Relaxed structures: WCrFe

In WCrFe, every Fe atom was replaced by Mn, Co, Ni or Os. Each began in the structure of WCrFe, and the atoms and the lattice relaxed within its symmetry.

WCrFe (Imma), relaxed in PBEsol (GPAW):
{"group": "Imma", "cell": {"a": 4.618, "b": 4.811, "c": 6.599}, "sites": [["Cr", "4d", 0.25, 0.25, 0.75], ["Fe", "4a", 0, 0, 0], ["W", "4e", 0, 0.25, 0.3767]]}

WCrFe (Imma), relaxed in MS-B86bl (VASP):
{"group": "Imma", "cell": {"a": 4.606, "b": 4.845, "c": 6.572}, "sites": [["Cr", "4d", 0.25, 0.25, 0.75], ["Fe", "4a", 0, 0, 0], ["W", "4e", 0, 0.25, 0.3789]]}

WCrMn (Imma), relaxed in PBEsol (GPAW):
{"group": "Imma", "cell": {"a": 4.684, "b": 4.786, "c": 6.641}, "sites": [["Cr", "4d", 0.25, 0.25, 0.75], ["Mn", "4a", 0, 0, 0], ["W", "4e", 0, 0.25, 0.3773]]}

WCrCo (Imma), relaxed in PBEsol (GPAW):
{"group": "Imma", "cell": {"a": 4.596, "b": 4.772, "c": 6.651}, "sites": [["Co", "4a", 0, 0, 0], ["Cr", "4c", 0.25, 0.25, 0.25], ["W", "4e", 0, 0.25, 0.6275]]}

WCrNi (Imma), relaxed in PBEsol (GPAW):
{"group": "Imma", "cell": {"a": 4.574, "b": 4.743, "c": 6.792}, "sites": [["Cr", "4c", 0.25, 0.25, 0.25], ["Ni", "4a", 0, 0, 0], ["W", "4e", 0, 0.25, 0.6288]]}

WCrOs (Imma), relaxed in PBEsol (GPAW):
{"group": "Imma", "cell": {"a": 4.764, "b": 5.099, "c": 6.839}, "sites": [["Cr", "4d", 0.25, 0.25, 0.75], ["Os", "4a", 0, 0, 0], ["W", "4e", 0, 0.25, 0.3815]]}

WCrOs (Imma), relaxed in MS-B86bl (VASP):
{"group": "Imma", "cell": {"a": 4.767, "b": 5.134, "c": 6.804}, "sites": [["Cr", "4d", 0.25, 0.25, 0.75], ["Os", "4a", 0, 0, 0], ["W", "4e", 0, 0.25, 0.3838]]}

WCrOs (Imma), held on the lattice of WCrFe, relaxed in r2SCAN (VASP):
{"group": "Imma", "cell": {"a": 4.613, "b": 4.846, "c": 6.594}, "sites": [["Cr", "4d", 0.25, 0.25, 0.75], ["Os", "4a", 0, 0, 0], ["W", "4e", 0, 0.25, 0.3804]]}

WCrOs (Imma), held on the lattice of WCrFe, relaxed in PBEsol (GPAW):
{"group": "Imma", "cell": {"a": 4.617, "b": 4.811, "c": 6.599}, "sites": [["Cr", "4d", 0.25, 0.25, 0.75], ["Os", "4a", 0, 0, 0], ["W", "4e", 0, 0.25, 0.3794]]}
